Relaxed structures: Sr2TiSnO6

In Sr2TiSnO6, every Sn atom was replaced by Zr, Hf or Pb. Each began in the structure of Sr2TiSnO6, and the atoms and the lattice relaxed within its symmetry.

Sr2TiPbO6 (Fm-3m), unstable to distortion according to a learned potential, relaxed in PBEsol (VASP):
{"group": "Fm-3m", "cell": {"a": 8.115}, "sites": [["O", "24e", 0, 0, 0.2613], ["Pb", "4a", 0, 0, 0], ["Sr", "8c", 0.25, 0.25, 0.25], ["Ti", "4b", 0, 0, 0.5]]}
